Computed properties of Ba2Sr2TeSe3 (P4mm)

This crystal was modelled from BaS (Fm-3m) by replacing 75% of the S by Se in an ordered pattern, then replacing S by Te, then making a 2 + 2 superlattice of Ba and Sr (001) planes.

Method
GPAW relaxed the cell in PBE, with GPAW's PBE PAW data sets, plane waves to 450 eV, Gaussian smearing of 0.02 eV. That geometry also served for the hybrid HSE06 (VASP). A copy was also relaxed with the machine-learned potential PET-OMat-S.

Computing times, on virtual CPUs of a shared server
Method | k-points | One run
PBE (GPAW) | 4×4×2 | 2.8 min on 4 CPUs
HSE06 (VASP) | 2×2×1 | not given
PET-OMat-S | n/a | under 1 s on 1 CPU
One run is the wall time to compute the 16-atom cell from scratch, at fixed geometry with those k-points, plus any analysis of its bands, orbitals and charges, which differs between methods.

Spin-orbit coupling is left out of the properties listed below, though the crystal holds Te.

Structure
Tetragonal, P4mm (No. 99), with a = 6.623 Å, c = 13.189 Å
Se 2c (0, 1/2, 0.2440), 2c (0, 1/2, 0.7569), 1a (0, 0, 0.0067), 1a (0, 0, 0.4924)
Te 1b (1/2, 1/2, 0.0057), 1b (1/2, 1/2, 0.4937)
Sr 2c (0, 1/2, 0.0043), 1b (1/2, 1/2, 0.2474), 1a (0, 0, 0.2455)
Ba 2c (0, 1/2, 0.4954), 1b (1/2, 1/2, 0.7524), 1a (0, 0, 0.7550)

Properties
Property | Method and value
Band gap (eV) | PBE gives 1.87, HSE06 gives 2.72
Formation energy (eV/atom) | PBE gives −1.943, PET-OMat-S gives −1.939
Volume per atom (Å³) | PBE gives 36.16, PET-OMat-S gives 36.36
Bulk modulus (GPa) | PET-OMat-S gives 35
Harmonic-mean electron mass (m_e) | PBE gives 0.402

In PBE the gap is direct in this ordered cell; the valence edge is mainly Se p and Te p; the conduction edge is mainly Ba d and Sr d.

Stability
At 0 K, PET-OMat-S finds no imaginary vibration in a supercell of 64 atoms.